Crystal record: TiCuGa2 (Cmcm)

TiCuGa2 was modelled from ScCuGa2 (Cmcm) by replacing Sc by Ti.

The geometry is from r2SCAN (500 eV cutoff) under symmetry constraints. Values from the hybrid HSE06, PBEsol and the machine-learned potential PET-MAD-S 1.6 follow a separate relaxation.

Computing times, on virtual CPUs of a shared AMD EPYC server
Method | k-points | One run
r2SCAN | 10×10×6 | 90 s on 1 CPU
PBEsol | 10×10×6 | 67 s on 1 CPU
r2SCAN+SOC | 10×10×6 | 1.8 min on 2 CPUs
HSE06 | 8×8×5 | 60 s on 6 CPUs
HSE12 | 8×8×5 | 64 s on 6 CPUs
PET-MAD-S 1.6 | n/a | under 1 s on 1 CPU
One run is the wall time to compute the 8-atom cell from scratch, at fixed geometry with those k-points, plus any analysis of its bands, orbitals and charges, which differs between methods.

HSE06 tends to make a metal's bands too wide and its moments too large, so a GGA is often nearer to measurement. The density of states is a broadened average over interpolated bands, and can be 20% or more from the value at the Fermi level itself.

data_TiCuGa2
_symmetry_space_group_name_H-M 'Cmcm'
_symmetry_Int_Tables_number 63
_cell_length_a 3.864
_cell_length_b 9.72
_cell_length_c 6.252
_cell_angle_alpha 90
_cell_angle_beta 90
_cell_angle_gamma 90
loop_
_atom_site_label
_atom_site_fract_x
_atom_site_fract_y
_atom_site_fract_z
Ti1 0 0.0717 0.75
Cu1 0 0.2111 0.25
Ga1 0 0.6245 0.0472

At 0 K, PBEsol finds no imaginary vibration at the zone centre.

Property | r2SCAN | HSE06 | PBEsol | PET-MAD-S 1.6
Formation energy (eV/atom) | −0.297 | −0.275 | −0.305 | −0.293
Volume per atom (Å³) | 14.68 | 14.86 | 14.46 | 14.74
Bulk modulus (GPa) | 126 | n/a | 128 | 121
Density of states at E_F (states/eV per atom) | 0.59 | 0.42 | 0.66 | n/a
Shear modulus (GPa) | 54 | n/a | 52 | 47
Debye temperature from elasticity (K) | 376 | n/a | 367 | 352
Highest phonon at Γ (cm⁻¹) | n/a | n/a | 266 | 266

It has no band gap in r2SCAN, and the states at the Fermi level are mainly Ti d. It has none in HSE06 or HSE12 either.